Relaxed structures: CdGa2S4

In CdGa2S4, a fraction x of the Ga atoms was replaced by Al. Every composition used one cell of 7 atoms with 2 of these sites, and the atoms and the lattice relaxed.

CdAlGaS4 (I-4), relaxed in PBEsol (VASP):
{"group": "I-4", "cell": {"a": 5.528, "c": 10.116}, "sites": [["Al", "2d", 0, 0.5, 0.75], ["Cd", "2a", 0, 0, 0], ["Ga", "2b", 0, 0, 0.5], ["S", "8g", 0.231, 0.769, 0.3617]]}
